Relaxed structures: CdTe5

In CdTe5, every Cd atom was replaced by Zn or Hg. Each began in the structure of CdTe5, and the atoms and the lattice relaxed within its symmetry.

CdTe5 (Pmna), unstable to distortion according to a learned potential, relaxed in PBEsol:
{"group": "Pmna", "cell": {"a": 7.865, "b": 6.09, "c": 7.7}, "sites": [["Cd", "2d", 0, 0.5, 0], ["Te", "2a", 0, 0, 0], ["Te", "4g", 0.25, 0.2751, 0.75], ["Te", "4h", 0, 0.2434, 0.462]]}

ZnTe5 (Pmna), held on the lattice of CdTe5, relaxed in PBEsol:
{"group": "Pmna", "cell": {"a": 7.87, "b": 6.087, "c": 7.7}, "sites": [["Te", "2a", 0, 0, 0], ["Te", "4g", 0.25, 0.2915, 0.75], ["Te", "4h", 0, 0.2428, 0.4621], ["Zn", "2d", 0, 0.5, 0]]}
